LaReZn2 (P4/mmm)

LaReZn2 was derived from LaMnZn2 (P4/mmm; itself made from MnZn by substitution) by replacing Mn by Re.

PBEsol: plane-wave DFT (VASP), gave the structure
PET-OMat-S: machine-learned potential, relaxed for itself
r2SCAN: meta-GGA DFT (our DFT code), relaxed for itself

Computing times, on virtual CPUs of a shared Intel Xeon (Granite Rapids) server
Method | k-points | One run
PBEsol (VASP) | 12×12×5 | not given
r2SCAN (our DFT code) | 12×12×5 | 60 s on 1 CPU
PET-OMat-S | n/a | under 1 s on 1 CPU
One run is the wall time to compute the 4-atom cell from scratch, at fixed geometry with those k-points, plus any analysis of its bands, orbitals and charges, which differs between methods.

A machine-learned potential finds that this structure, once disturbed, distorts and gains at least 32 meV per atom. The density of states is a broadened average over interpolated bands, and can be 20% or more from the value at the Fermi level itself. The Fermi velocity is from interpolated bands, which at times puts it 10 to 20% too low.

The crystal is tetragonal (P4/mmm). Its primitive cell in extended XYZ format, in Å:
4
Lattice="-3.3906 0 0 0 -3.3906 0 0 0 6.3358" pbc="T T T"
Re 0 0 0
Zn -1.695 -1.695 1.193
Zn -1.695 -1.695 5.143
La 0 0 3.168

At 0 K, PET-OMat-S finds almost no stiffness against one strain. In PBEsol it is unstable against its elements.

Method | Formation energy (eV/atom) | Volume per atom (Å³) | Density of states at E_F (states/eV per atom) | Mean Fermi velocity (10⁵ m/s)
PBEsol | 0.217 | 18.21 | 0.56 | 3.2
PET-OMat-S | 0.209 | 19.12 | n/a | n/a
r2SCAN | n/a | 18.72 | 0.51 | 3.3

It has no band gap in PBEsol. With 15×15×7 k-points in place of 12×12×5, PBEsol gives a density of states at E_F of 0.64 states/eV per atom.